Relaxed structures: CuSO3

One point defect at a time was put into CuSO3: O vacancy (3-fold site); Cu vacancy; Cu interstitial. The perfect cell has 30 atoms. Its lattice was held, and the atoms relaxed.

CuSO3 (C2/m), spin-polarized, relaxed in rVV10:
{"group": "C2/m", "cell": {"a": 6.78, "b": 6.97, "c": 6.728, "beta": 118.72}, "sites": [["Cu", "4e", 0.25, 0.25, 0], ["O", "4i", 0.2349, 0.5, 0.8496], ["O", "8j", 0.028, 0.1816, 0.2753], ["S", "4i", 0.1751, 0, 0.3372]]}

A neutral O vacancy (3-fold site) in CuSO3 (C2/m), 30-atom cell, spin-polarized, relaxed in rVV10:
29
Lattice="-3.4871 0 -5.9358 0 -6.97 0 -6.6819 3.485 5.8324" pbc="T T T"
O -3.507 -1.18 -4.649
O -4.444 -5.86 -4.237
S -3.204 0.249 -4.111
S -6.78 0.092 -2.066
S -3.563 -3.345 -2.029
O -2.683 -4.572 -1.755
O -5.803 -1.064 -1.771
O -2.824 -2.048 -1.648
O -6.154 1.427 -1.595
O -8.004 -0.154 -1.075
O -4.718 -3.404 -0.878
O -1.307 0.089 -0.877
Cu -1.725 -5.101 -0.078
Cu -1.7 -1.691 -0.067
Cu -5.153 -5.133 0.016
Cu -8.464 -1.985 0.023
Cu -5.047 -1.615 -0.045
Cu -8.813 1.327 -0.037
O -2.028 -3.379 0.89
O -5.566 0.079 0.897
O -7.399 -1.502 1.528
O -4.087 -4.639 1.61
O -4.065 -2.109 1.597
O -7.786 0.994 1.591
S -6.797 -0.126 1.946
S -3.286 -3.378 1.976
S -6.77 -3.613 3.881
O -5.717 -2.577 4.328
O -6.278 1.942 4.287

A neutral Cu vacancy in CuSO3 (C2/m), 30-atom cell, spin-polarized, relaxed in rVV10:
{"group": "P-1", "cell": {"a": 6.884, "b": 6.97, "c": 9.529, "alpha": 111.45, "beta": 99.94, "gamma": 90.0}, "sites": [["Cu", "1f", 0.5, 0, 0.5], ["Cu", "2i", 0.1575, 0.845, 0.1539], ["Cu", "2i", 0.1681, 0.359, 0.181], ["O", "2i", 0.0992, 0.1323, 0.2472], ["O", "2i", 0.1088, 0.5712, 0.8204], ["O", "2i", 0.1211, 0.2261, 0.851], ["O", "2i", 0.2139, 0.4383, 0.4805], ["O", "2i", 0.2221, 0.5524, 0.0785], ["O", "2i", 0.2293, 0.0807, 0.4947], ["O", "2i", 0.422, 0.9161, 0.133], ["O", "2i", 0.4312, 0.8315, 0.6057], ["O", "2i", 0.4415, 0.2973, 0.1851], ["S", "2i", 0.1091, 0.2339, 0.4379], ["S", "2i", 0.2307, 0.438, 0.8948], ["S", "2i", 0.452, 0.8772, 0.7785]]}

A neutral Cu interstitial in CuSO3 (C2/m), 30-atom cell, spin-polarized, relaxed in rVV10:
31
Lattice="-3.4871 0 -5.9358 0 -6.97 0 -6.6819 3.485 5.8324" pbc="T T T"
O -4.25 -5.712 -4.251
O -4.244 -1.266 -4.253
S -3.524 -0.003 -3.816
S -6.899 0.003 -2.166
S -3.3 -3.486 -2.143
O -6.065 -1.258 -1.877
O -6.073 1.268 -1.874
O -2.534 -4.75 -1.7
O -2.529 -2.225 -1.701
O -4.609 -3.482 -1.179
O -8.008 -0.001 -0.963
O -1.162 -0.002 -0.825
Cu -5.079 -5.199 -0.255
Cu -5.073 -1.762 -0.257
Cu -1.702 -5.196 0.016
Cu -1.699 -1.78 0.015
Cu -8.401 -1.693 -0.025
Cu -8.402 1.691 -0.023
O -5.46 0.003 0.646
O -8.845 -3.485 0.878
O -2.175 -3.488 0.946
O -4.262 -4.731 1.478
O -4.249 -2.225 1.473
O -7.376 -1.25 1.601
O -7.382 1.243 1.605
S -3.473 -3.481 1.919
S -6.476 -0.001 1.885
Cu -7.278 -3.485 2.041
S -6.619 -3.486 4.008
O -5.839 -2.217 4.293
O -5.839 2.214 4.294
